Relaxed structures: CuInO2

In CuInO2, every In atom was replaced by Al or Sc. Each began in the structure of CuInO2, and the atoms and the lattice relaxed within its symmetry.

CuScO2 (P4/mmm), unstable to distortion according to a learned potential, relaxed in PBE (Quantum ESPRESSO):
{"group": "P4/mmm", "cell": {"a": 3.868, "c": 2.854}, "sites": [["Cu", "1d", 0.5, 0.5, 0.5], ["O", "2e", 0, 0.5, 0.5], ["Sc", "1a", 0, 0, 0]]}
